Relaxed structures: CaLaFe2O6

One point defect at a time was put into CaLaFe2O6: La-on-Ca antisite; Fe vacancy. The perfect cell has 40 atoms. Its lattice was held, and the atoms relaxed.

CaLaFe2O6 (R32), spin-polarized, relaxed in r2SCAN:
{"group": "R32", "cell": {"a": 5.457, "c": 13.177}, "sites": [["Ca", "3a", 0, 0, 0], ["Fe", "6c", 0, 0, 0.2503], ["La", "3b", 0, 0, 0.5], ["O", "9d", 0, 0.4377, 0], ["O", "9e", 0, 0.5536, 0.5]]}

CaLaFe2O6 (R32), spin-polarized, relaxed in PBEsol (doubtful):
{"group": "R32", "cell": {"a": 5.35, "c": 12.939}, "sites": [["Ca", "3a", 0, 0, 0], ["Fe", "6c", 0, 0, 0.2502], ["La", "3b", 0, 0, 0.5], ["O", "9d", 0, 0.4464, 0], ["O", "9e", 0, 0.543, 0.5]]}

A neutral La-on-Ca antisite in CaLaFe2O6 (R32), 40-atom cell, spin-polarized, relaxed in r2SCAN:
{"group": "R32", "cell": {"a": 10.915, "c": 13.177}, "sites": [["Ca", "9d", 0, 0.4998, 0], ["Fe", "6c", 0, 0, 0.2516], ["Fe", "18f", 0.0028, 0.5013, 0.2498], ["La", "3a", 0, 0, 0], ["La", "3b", 0, 0, 0.5], ["La", "9e", 0, 0.5004, 0.5], ["O", "9d", 0, 0.2799, 0], ["O", "9d", 0, 0.7787, 0], ["O", "9e", 0, 0.222, 0.5], ["O", "9e", 0, 0.7225, 0.5], ["O", "18f", 0.0506, 0.8844, 0.667], ["O", "18f", 0.055, 0.1653, 0.1649]]}

A neutral La-on-Ca antisite in CaLaFe2O6 (R32), 40-atom cell, spin-polarized, relaxed in PBEsol (doubtful):
{"group": "R32", "cell": {"a": 10.699, "c": 12.939}, "sites": [["Ca", "9d", 0, 0.4995, 0], ["Fe", "6c", 0, 0, 0.2523], ["Fe", "18f", 0.0033, 0.5018, 0.2494], ["La", "3a", 0, 0, 0], ["La", "3b", 0, 0, 0.5], ["La", "9e", 0, 0.4998, 0.5], ["O", "9d", 0, 0.2737, 0], ["O", "9d", 0, 0.7728, 0], ["O", "9e", 0, 0.2293, 0.5], ["O", "9e", 0, 0.7295, 0.5], ["O", "18f", 0.0571, 0.891, 0.6666], ["O", "18f", 0.0618, 0.1656, 0.1656]]}

A neutral Fe vacancy in CaLaFe2O6 (R32), 40-atom cell, spin-polarized, relaxed in r2SCAN:
{"group": "R3", "cell": {"a": 10.915, "c": 13.177}, "sites": [["Ca", "3a", 0, 0, 0.9738], ["Ca", "9b", 0.003, 0.5018, 0.0061], ["Fe", "3a", 0, 0, 0.2506], ["Fe", "9b", 0.0005, 0.5002, 0.7501], ["Fe", "9b", 0.1661, 0.832, 0.5833], ["La", "3a", 0, 0, 0.5244], ["La", "9b", 0.0095, 0.5035, 0.4946], ["O", "9b", 0.004, 0.7854, 0.9953], ["O", "9b", 0.0043, 0.7259, 0.4935], ["O", "9b", 0.0552, 0.3842, 0.6708], ["O", "9b", 0.0565, 0.8709, 0.6615], ["O", "9b", 0.0624, 0.1713, 0.1687], ["O", "9b", 0.1111, 0.4431, 0.1719], ["O", "9b", 0.1702, 0.1088, 0.3333], ["O", "9b", 0.182, 0.066, 0.838]]}

A neutral Fe vacancy in CaLaFe2O6 (R32), 40-atom cell, spin-polarized, relaxed in PBEsol:
{"group": "R3", "cell": {"a": 10.699, "c": 12.939}, "sites": [["Ca", "3a", 0, 0, 0.9981], ["Ca", "9b", 0.1701, 0.8291, 0.3347], ["Fe", "3a", 0, 0, 0.2505], ["Fe", "9b", 0.0004, 0.4997, 0.75], ["Fe", "9b", 0.1655, 0.832, 0.5833], ["La", "3a", 0, 0, 0.5119], ["La", "9b", 0.019, 0.5081, 0.4962], ["O", "9b", 0.0015, 0.2279, 0.4974], ["O", "9b", 0.0016, 0.7799, 0.0024], ["O", "9b", 0.0028, 0.2794, 0.9981], ["O", "9b", 0.0507, 0.1645, 0.1665], ["O", "9b", 0.0635, 0.6735, 0.1689], ["O", "9b", 0.0664, 0.8874, 0.6621], ["O", "9b", 0.165, 0.115, 0.3337], ["O", "9b", 0.1791, 0.0771, 0.8365]]}
